Crystal record: BeMg2Te2Se (Cm)

This crystal was derived from BeZn2Te3 (P3m1; itself made from ZnTe by substitution) by replacing 33.3% of the Te by Se in an ordered pattern, then replacing Zn by Mg.

Structure relaxed by PBEsol in our DFT code. Also run on that structure: the hybrid HSE06 (VASP). Relaxed separately: the machine-learned potential PET-MAD-S 1.6 and r2SCAN (our DFT code).

Computing times, on virtual CPUs of a shared AMD EPYC server
Method | k-points | One run
PBEsol (our DFT code) | 6×4×6 | 2.1 min on 1 CPU
r2SCAN (our DFT code) | 6×4×6 | 1.9 min on 1 CPU
mBEEF (VASP) | 6×4×6 | not given
HSE06 (VASP) | 4×2×4 | not given
HSE12 (VASP) | 4×2×4 | not given
PET-MAD-S 1.6 | n/a | under 1 s on 1 CPU
One run is the wall time to compute the 12-atom cell from scratch, at fixed geometry with those k-points, plus any analysis of its bands, orbitals and charges, which differs between methods.

Spin-orbit coupling is left out of the properties listed below, though the crystal holds Te.

Property | PBEsol | HSE06 | PET-MAD-S 1.6 | r2SCAN
Band gap (eV) | 1.56 | 2.44 | n/a | 2.18
Formation energy (eV/atom) | −0.689 | n/a | −0.906 | −0.885
Volume per atom (Å³) | 27.07 | n/a | 27.55 | 27.58
Mean static permittivity | 9.2 | n/a | n/a | 9.5
Bulk modulus (GPa) | 44 | n/a | 42 | 45
Harmonic-mean electron mass (m_e) | 0.216 | n/a | n/a | 0.252

In PBEsol the gap is direct; the valence edge is mainly Te p.

At 0 K, PBEsol finds no imaginary vibration at the zone centre.

The crystal is monoclinic (Cm). Its primitive cell in POSCAR format:
BeMg2Te2Se
1.0
-2.1049 3.6459 0
-6.2903 -3.6317 0.0018
4.1954 -0.0083 10.6223
Be Mg Te Se
2 4 4 2
Direct
0.2469 0.2287 0.4937
0.7481 0.7633 0.4962
0.9235 0.2637 0.8469
0.4105 0.7409 0.821
0.0959 0.7503 0.1918
0.5856 0.2641 0.1712
0.3612 0.3514 0.7224
0.8609 0.8728 0.7219
0.716 0.3818 0.432
0.5399 0.8682 0.0799
0.2176 0.8844 0.4352
0.0439 0.3805 0.0878